Relaxed structures: VMoN2

Biaxial strain was applied to VMoN2 in the (0001) plane. Positive strain is tensile. Indices refer to the conventional cell of the ordered crystal (P63/mmc). The atoms and the rest of the lattice relaxed, so that the only stress is the imposed one.

VMoN2 (P63/mmc), relaxed in PBEsol (GPAW):
{"group": "P6_3/mmc", "cell": {"a": 2.769, "c": 10.953}, "sites": [["Mo", "2a", 0, 0, 0], ["N", "4f", "1/3", "2/3", 0.1326], ["V", "2b", 0, 0, 0.25]]}

VMoN2 (P63/mmc), -1.6% biaxial strain in the (0001) plane, relaxed in PBE (VASP):
{"group": "P6_3/mmc", "cell": {"a": 2.75, "c": 11.121}, "sites": [["Mo", "2a", 0, 0, 0], ["N", "4f", "1/3", "2/3", 0.1335], ["V", "2b", 0, 0, 0.25]]}

VMoN2 (P63/mmc), -0.8% biaxial strain in the (0001) plane, relaxed in PBE (VASP):
{"group": "P6_3/mmc", "cell": {"a": 2.772, "c": 11.085}, "sites": [["Mo", "2a", 0, 0, 0], ["N", "4f", "1/3", "2/3", 0.1333], ["V", "2b", 0, 0, 0.25]]}

VMoN2 (P63/mmc), +0.8% biaxial strain in the (0001) plane, relaxed in PBE (VASP):
{"group": "P6_3/mmc", "cell": {"a": 2.817, "c": 11.011}, "sites": [["Mo", "2a", 0, 0, 0], ["N", "4f", "1/3", "2/3", 0.1329], ["V", "2b", 0, 0, 0.25]]}

VMoN2 (P63/mmc), +1.6% biaxial strain in the (0001) plane, relaxed in PBE (VASP):
{"group": "P6_3/mmc", "cell": {"a": 2.84, "c": 10.974}, "sites": [["Mo", "2a", 0, 0, 0], ["N", "4f", "1/3", "2/3", 0.1327], ["V", "2b", 0, 0, 0.25]]}

VMoN2 (P63/mmc), +1.6% biaxial strain in the (0001) plane, relaxed in PBEsol (GPAW):
{"group": "P6_3/mmc", "cell": {"a": 2.814, "c": 10.879}, "sites": [["Mo", "2a", 0, 0, 0], ["N", "4f", "1/3", "2/3", 0.1322], ["V", "2b", 0, 0, 0.25]]}

VMoN2 (P63/mmc), +1.6% biaxial strain in the (0001) plane, other dimensions held, relaxed in PBE (VASP):
{"group": "P6_3/mmc", "cell": {"a": 2.84, "c": 11.048}, "sites": [["Mo", "2a", 0, 0, 0], ["N", "4f", "1/3", "2/3", 0.1328], ["V", "2b", 0, 0, 0.25]]}
